Relaxed structures: AgCuAl2S4

Biaxial strain was applied to AgCuAl2S4 in the (001) plane. Positive strain is tensile. The atoms and the rest of the lattice relaxed, so that the only stress is the imposed one.

AgCuAl2S4 (I-42m), +0.5% biaxial strain in the (001) plane, relaxed in HSE06 (VASP):
{"group": "I-42m", "cell": {"a": 5.32, "c": 11.276}, "sites": [["Ag", "2a", 0, 0, 0], ["Al", "4d", 0, 0.5, 0.25], ["Cu", "2b", 0, 0, 0.5], ["S", "8i", 0.2345, 0.2345, 0.6364]]}

AgCuAl2S4 (I-42m), +0.5% biaxial strain in the (001) plane, relaxed in PBEsol (VASP):
{"group": "I-42m", "cell": {"a": 5.327, "c": 10.919}, "sites": [["Ag", "2a", 0, 0, 0], ["Al", "4d", 0, 0.5, 0.25], ["Cu", "2b", 0, 0, 0.5], ["S", "8i", 0.2336, 0.2336, 0.6323]]}

AgCuAl2S4 (I-42m), +0.5% biaxial strain in the (001) plane, relaxed in r2SCAN (VASP):
{"group": "I-42m", "cell": {"a": 5.328, "c": 11.114}, "sites": [["Ag", "2a", 0, 0, 0], ["Al", "4d", 0, 0.5, 0.25], ["Cu", "2b", 0, 0, 0.5], ["S", "8i", 0.2331, 0.2331, 0.635]]}

AgCuAl2S4 (I-42m), +1% biaxial strain in the (001) plane, relaxed in HSE06 (VASP):
{"group": "I-42m", "cell": {"a": 5.347, "c": 11.206}, "sites": [["Ag", "2a", 0, 0, 0], ["Al", "4d", 0, 0.5, 0.25], ["Cu", "2b", 0, 0, 0.5], ["S", "8i", 0.2345, 0.2345, 0.6364]]}

AgCuAl2S4 (I-42m), +1% biaxial strain in the (001) plane, relaxed in PBEsol (VASP):
{"group": "I-42m", "cell": {"a": 5.353, "c": 10.847}, "sites": [["Ag", "2a", 0, 0, 0], ["Al", "4d", 0, 0.5, 0.25], ["Cu", "2b", 0, 0, 0.5], ["S", "8i", 0.2336, 0.2336, 0.6322]]}

AgCuAl2S4 (I-42m), +1% biaxial strain in the (001) plane, relaxed in r2SCAN (VASP):
{"group": "I-42m", "cell": {"a": 5.354, "c": 11.04}, "sites": [["Ag", "2a", 0, 0, 0], ["Al", "4d", 0, 0.5, 0.25], ["Cu", "2b", 0, 0, 0.5], ["S", "8i", 0.2331, 0.2331, 0.635]]}

AgCuAl2S4 (I-42m), +1.5% biaxial strain in the (001) plane, relaxed in HSE06 (VASP):
{"group": "I-42m", "cell": {"a": 5.373, "c": 11.142}, "sites": [["Ag", "2a", 0, 0, 0], ["Al", "4d", 0, 0.5, 0.25], ["Cu", "2b", 0, 0, 0.5], ["S", "8i", 0.2345, 0.2345, 0.6364]]}

AgCuAl2S4 (I-42m), +1.5% biaxial strain in the (001) plane, relaxed in PBEsol (VASP):
{"group": "I-42m", "cell": {"a": 5.38, "c": 10.774}, "sites": [["Ag", "2a", 0, 0, 0], ["Al", "4d", 0, 0.5, 0.25], ["Cu", "2b", 0, 0, 0.5], ["S", "8i", 0.2336, 0.2336, 0.6322]]}

AgCuAl2S4 (I-42m), +1.5% biaxial strain in the (001) plane, relaxed in r2SCAN (VASP):
{"group": "I-42m", "cell": {"a": 5.381, "c": 10.968}, "sites": [["Ag", "2a", 0, 0, 0], ["Al", "4d", 0, 0.5, 0.25], ["Cu", "2b", 0, 0, 0.5], ["S", "8i", 0.233, 0.233, 0.635]]}

AgCuAl2S4 (I-42m), +1.5% biaxial strain in the (001) plane, other dimensions held, relaxed in HSE06 (VASP):
{"group": "I-42m", "cell": {"a": 5.373, "c": 11.349}, "sites": [["Ag", "2a", 0, 0, 0], ["Al", "4d", 0, 0.5, 0.25], ["Cu", "2b", 0, 0, 0.5], ["S", "8i", 0.2347, 0.2347, 0.637]]}

AgCuAl2S4 (I-42m), +1.5% biaxial strain in the (001) plane, other dimensions held, relaxed in PBEsol (VASP):
{"group": "I-42m", "cell": {"a": 5.38, "c": 10.996}, "sites": [["Ag", "2a", 0, 0, 0], ["Al", "4d", 0, 0.5, 0.25], ["Cu", "2b", 0, 0, 0.5], ["S", "8i", 0.2337, 0.2337, 0.6326]]}

AgCuAl2S4 (I-42m), +1.5% biaxial strain in the (001) plane, other dimensions held, relaxed in r2SCAN (VASP):
{"group": "I-42m", "cell": {"a": 5.381, "c": 11.187}, "sites": [["Ag", "2a", 0, 0, 0], ["Al", "4d", 0, 0.5, 0.25], ["Cu", "2b", 0, 0, 0.5], ["S", "8i", 0.2332, 0.2332, 0.6355]]}
